ScAgCr2O8 (I-4m2)

The starting structure is a calculated one from the Alexandria database (agm004887968).

VASP relaxed the cell in HSE06, with PBE PAW potentials (O, Sc_sv, Cr_pv, Ag), a 520 eV cutoff, Gaussian smearing of 0.02 eV, 25% exact exchange screened at 0.2 1/Å, and energies, forces and stresses corrected to twice the k-points along each axis by r2SCAN's change. A copy was also relaxed with r2SCAN (VASP) and the machine-learned potential MACE-MPA-0.

Computing times, on virtual CPUs of a shared AMD EPYC server
Method | k-points | One run
HSE06 (VASP) | 3×3×3 | not given
r2SCAN (VASP) | 5×5×5 | not given
mBJ (VASP) | 5×5×5 | not given
revM06 (VASP) | 3×3×3 | not given
MACE-MPA-0 | n/a | under 1 s on 1 CPU
PBEsol+DMFT (w2dynamics) | 8×8×8 | 16 min on 8 CPUs
One run is the wall time to compute the 12-atom cell from scratch, at fixed geometry with those k-points, plus any analysis of its bands, orbitals and charges, which differs between methods. Semilocal runs correct the energies, forces and stresses of HSE06 (VASP) for a coarse k-mesh, and a single run's time leaves them out. DMFT's k-points and times are for primitive cells, which can have fewer atoms, and one run covers its bands and all the iterations of its loop.

The properties listed below are for a state with no moment on Cr. The HSE06 k-mesh is coarse, which can put its gap about 0.05 eV off.

Method | Band gap (eV) | Formation energy (eV/atom) | Volume per atom (Å³) | Bulk modulus (GPa)
HSE06 | 2.02 | −1.682 | 12.52 | n/a
r2SCAN | 0.68 | −1.945 | 12.42 | n/a
MACE-MPA-0 | n/a | n/a | 13.04 | 88

In HSE06 the gap is direct; the valence edge is mainly Ag d; the conduction edge is mainly Cr d. revM06 typically makes a semiconductor's gap 1.3 eV too wide. The hybrid revM06 in the program VASP disagrees on the band gap, giving 3.83 eV. Dynamical mean-field theory (PBEsol+DMFT in w2dynamics; U = 5.7 eV and J = 0.7 eV on Cr d; a static U of 8 eV on O p) describes the paramagnet at 600 K. Such results depend on U and J, and a gap is typically 0.6 eV off. The paramagnet is an insulator, whose states are 7% Cr d just below the gap and 17% just above. It has a gap of about 0.3 eV and no large unscreened d moment.

At 0 K, MACE-MPA-0 finds no imaginary vibration at the zone centre.

The crystal is tetragonal (I-4m2). Its primitive cell in fractional coordinates:
a, b, c = 5.828, 5.828, 5.828 Å; α, β, γ = 105.68°, 105.68°, 117.36°
O 0.5463 0.3518 0.1945
O 0.6482 0.4537 0.8055
O 0.1573 0.3518 0.8055
O 0.6482 0.8427 0.1945
O 0.2504 0.9262 0.3241
O 0.0738 0.7496 0.6759
O 0.6021 0.9262 0.6759
O 0.0738 0.3979 0.3241
Sc 0.75 0.25 0.5
Cr 0.5 0.5 0
Cr 0.25 0.75 0.5
Ag 0 0 0